Relaxed structures: Mg2Ru2P

Films of Mg2Ru2P with (100) faces were cut to different thicknesses. Each has the bulk's composition, and bare surfaces. Indices refer to the conventional cell of the ordered crystal (P4/mbm). The in-plane lattice was held at the bulk's, and all atoms relaxed.

Mg2Ru2P (P4/mbm), relaxed in PBEsol:
{"group": "P4/mbm", "cell": {"a": 5.98, "c": 4.338}, "sites": [["Mg", "4g", 0.164, 0.664, 0], ["P", "2b", 0, 0, 0.5], ["Ru", "4h", 0.1516, 0.3484, 0.5]]}

Mg2Ru2P (P4/mbm), relaxed in r2SCAN+SOC:
{"group": "P4/mbm", "cell": {"a": 6.004, "c": 4.341}, "sites": [["Mg", "4g", 0.1637, 0.6637, 0], ["P", "2b", 0, 0, 0.5], ["Ru", "4h", 0.152, 0.348, 0.5]]}

The (100) surface of Mg2Ru2P (P4/mbm), 6.0 Å film, relaxed in r2SCAN:
10
Lattice="6.0038 0 0 0 4.3393 0 0 0 17.9511" pbc="T T F"
Mg 3.99 0 6.477
Ru 2.11 2.17 6.706
P 0.103 2.17 7.579
Ru 3.971 2.17 8.236
Mg 1.834 0 8.3
Mg 4.836 0 9.651
Ru 0.969 2.17 9.715
P 3.105 2.17 10.372
Ru 5.112 2.17 11.244
Mg 0.988 0 11.474

The (100) surface of Mg2Ru2P (P4/mbm), 6.0 Å film, relaxed in PBEsol:
10
Lattice="5.9801 0 0 0 4.3381 0 0 0 17.9511" pbc="T T F"
Mg 3.977 0 6.479
Ru 2.102 2.169 6.712
P 0.096 2.169 7.573
Ru 3.949 2.169 8.249
Mg 1.837 0 8.311
Mg 4.827 0 9.639
Ru 0.959 2.169 9.701
P 3.086 2.169 10.378
Ru 5.092 2.169 11.238
Mg 0.987 0 11.471

The (100) surface of Mg2Ru2P (P4/mbm), 6.0 Å film, relaxed in r2SCAN+SOC:
10
Lattice="6.0037 0 0 0 4.3415 0 0 0 17.9511" pbc="T T F"
Mg 3.991 0 6.479
Ru 2.11 2.171 6.707
P 0.102 2.171 7.577
Ru 3.971 2.171 8.236
Mg 1.833 0 8.298
Mg 4.834 0 9.652
Ru 0.969 2.171 9.714
P 3.104 2.171 10.374
Ru 5.112 2.171 11.244
Mg 0.989 0 11.472

The (100) surface of Mg2Ru2P (P4/mbm), 9.0 Å film, relaxed in r2SCAN:
15
Lattice="6.0038 0 0 0 4.3393 0 0 0 20.9407" pbc="T T F"
Mg 3.94 0 6.472
Ru 2.026 2.17 6.706
P 0.011 2.17 7.541
Mg 1.827 0 8.274
Ru 3.91 2.17 8.291
Mg 4.924 0 9.516
Ru 0.919 2.17 9.638
P 3.002 2.17 10.47
Ru 5.084 2.17 11.302
Mg 1.08 0 11.425
Ru 2.094 2.17 12.65
Mg 4.177 0 12.666
P 5.993 2.17 13.4
Ru 3.977 2.17 14.235
Mg 2.064 0 14.469

The (100) surface of Mg2Ru2P (P4/mbm), 9.0 Å film, relaxed in PBEsol:
15
Lattice="5.9801 0 0 0 4.3381 0 0 0 20.9407" pbc="T T F"
Mg 3.935 0 6.484
Ru 2.023 2.169 6.722
P 0.005 2.169 7.538
Mg 1.83 0 8.293
Ru 3.892 2.169 8.313
Mg 4.908 0 9.519
Ru 0.91 2.169 9.633
P 2.99 2.169 10.47
Ru 5.07 2.169 11.308
Mg 1.072 0 11.422
Mg 4.15 0 12.648
Ru 2.088 2.169 12.628
P 5.975 2.169 13.403
Ru 3.957 2.169 14.219
Mg 2.045 0 14.456

The (100) surface of Mg2Ru2P (P4/mbm), 9.0 Å film, relaxed in r2SCAN+SOC:
15
Lattice="6.0037 0 0 0 4.3415 0 0 0 20.9407" pbc="T T F"
Mg 3.94 0 6.473
Ru 2.027 2.171 6.705
P 0.011 2.171 7.54
Mg 1.826 0 8.275
Ru 3.909 2.171 8.292
Mg 4.923 0 9.516
Ru 0.919 2.171 9.638
P 3.002 2.171 10.47
Ru 5.085 2.171 11.303
Mg 1.08 0 11.425
Ru 2.094 2.171 12.649
Mg 4.177 0 12.666
P 5.993 2.171 13.401
Ru 3.976 2.171 14.235
Mg 2.064 0 14.468

The (100) surface of Mg2Ru2P (P4/mbm), 12.0 Å film, relaxed in r2SCAN:
20
Lattice="6.0038 0 0 0 4.3393 0 0 0 23.9314" pbc="T T F"
Mg 3.934 0 6.429
Ru 2.049 2.17 6.697
P 0.041 2.17 7.561
Mg 1.871 0 8.279
Ru 3.927 2.17 8.287
Mg 4.983 0 9.47
Ru 0.974 2.17 9.638
P 3.065 2.17 10.447
Mg 1.046 0 11.413
Ru 5.129 2.17 11.358
Mg 4.048 0 12.518
Ru 2.127 2.17 12.573
P 0.063 2.17 13.484
Ru 3.976 2.17 14.293
Mg 1.981 0 14.461
Ru 0.925 2.17 15.644
Mg 4.873 0 15.652
P 3.043 2.17 16.37
Ru 5.05 2.17 17.234
Mg 0.932 0 17.501

The (100) surface of Mg2Ru2P (P4/mbm), 12.0 Å film, relaxed in PBEsol:
20
Lattice="5.9801 0 0 0 4.3381 0 0 0 23.9314" pbc="T T F"
Mg 3.931 0 6.449
Ru 2.045 2.169 6.719
P 0.033 2.169 7.56
Mg 1.871 0 8.301
Ru 3.908 2.169 8.313
Mg 4.964 0 9.479
Ru 0.96 2.169 9.639
P 3.047 2.169 10.454
Mg 1.042 0 11.415
Ru 5.11 2.169 11.364
Mg 4.032 0 12.515
Ru 2.12 2.169 12.567
P 0.057 2.169 13.477
Ru 3.95 2.169 14.292
Mg 1.974 0 14.451
Mg 4.861 0 15.63
Ru 0.918 2.169 15.618
P 3.023 2.169 16.371
Ru 5.035 2.169 17.212
Mg 0.941 0 17.482

The (100) surface of Mg2Ru2P (P4/mbm), 12.0 Å film, relaxed in r2SCAN+SOC:
20
Lattice="6.0037 0 0 0 4.3415 0 0 0 23.9314" pbc="T T F"
Mg 3.934 0 6.431
Ru 2.05 2.171 6.697
P 0.04 2.171 7.558
Mg 1.87 0 8.278
Ru 3.927 2.171 8.288
Mg 4.983 0 9.47
Ru 0.974 2.171 9.637
P 3.065 2.171 10.447
Mg 1.046 0 11.412
Ru 5.128 2.171 11.358
Mg 4.048 0 12.519
Ru 2.126 2.171 12.573
P 0.063 2.171 13.484
Ru 3.975 2.171 14.294
Mg 1.981 0 14.461
Ru 0.925 2.171 15.643
Mg 4.872 0 15.653
P 3.042 2.171 16.373
Ru 5.052 2.171 17.234
Mg 0.932 0 17.5
